Magnetic moments of Tl5HgVO6 (P-31c)

The starting structure is that of Ag5HgSbO6 (P-31c), with Sb replaced by V, and Ag replaced by Tl.

Method
VASP relaxed the atoms and the lattice in PBE+U, with PBE PAW potentials (O, V_pv, Hg, Tl_d), a 520 eV cutoff, Gaussian smearing of 0.05 eV, U = 3.25 eV on V d and 4×4×2 k-points along the computed cell's own vectors. r2SCAN was run once at that geometry, with no U, from the same starting spins. The spins are collinear and spin–orbit coupling is left out, so no moment has an orbital part. An atom's moment is the part within a sphere round it, so the atoms' moments needn't add up to the cell's.

Computing times, on virtual CPUs of a shared Intel Xeon server
Method | k-points | Work | Runs | Total CPU time
PBE+U (VASP) | 4×4×2 | 1 cell of 26 atoms, relaxed | 5 | 4.2 h
r2SCAN (VASP) | 4×4×2 | 1 cell of 26 atoms, fixed geometry | 1 | 1.7 h
A total includes any relaxation, mostly from another method's geometry, and further runs for band edges, spin states, other properties or references, whose cells and meshes can differ.

A machine-learned potential finds that the relaxed structure, once disturbed, distorts and gains about 304 meV per atom or more. In a metal, r2SCAN tends to overstate moments. The PBE+U formation energy is against the pure elements, each relaxed by the same method but with no U on V. It includes the fitted corrections of Wang et al. (2021) that the Materials Project uses: −0.687 eV for each O and −1.700 eV for each V. In a test on known compounds, such values lay typically 0.05 eV per atom from measured enthalpies, and over 0.18 in one case of ten. It doesn't show whether the crystal is stable against other compounds.

Structure
The crystal is trigonal, P-31c (No. 163), with a = 6.158 Å, c = 14.242 Å. These and the sites are of the conventional cell, and the computed one has 26 atoms.

Element | Site | Position | Spin moment in PBE+U (μB) | Spin moment in r2SCAN (μB)
O | 12i | 0.4209, 0.0633, 0.3272 | 0.00 | 0.00
V | 2d | 2/3, 1/3, 1/4 | 0.00 | 0.00
Hg | 2c | 1/3, 2/3, 1/4 | 0.00 | 0.00
Tl | 4e | 0, 0, 0.1341 | 0.00 | 0.00
Tl | 6g | 0, 1/2, 0 | 0.00 | 0.00

Results
Net spin moment of the 26-atom cell: PBE+U gives 0.00 μB, r2SCAN gives 0.00 μB
Formation energy: PBE+U gives −0.985 eV/atom
Volume: PBE+U gives 17.99 Å³ per atom

In PBE+U the state given has no atom with a moment of 0.1 μB or more, and no gap or one of under 0.1 eV. Its spins started with sizes of 3 μB on V. The crystal was first relaxed from a start with parallel spins, and one other pattern of signs was then tried at that geometry. That ended with much the same moments as the first. An order that wasn't tried may lie lower. The relaxation kept the symmetry of the atoms and their starting spins. Any distortions of under 0.02 Å were then averaged out.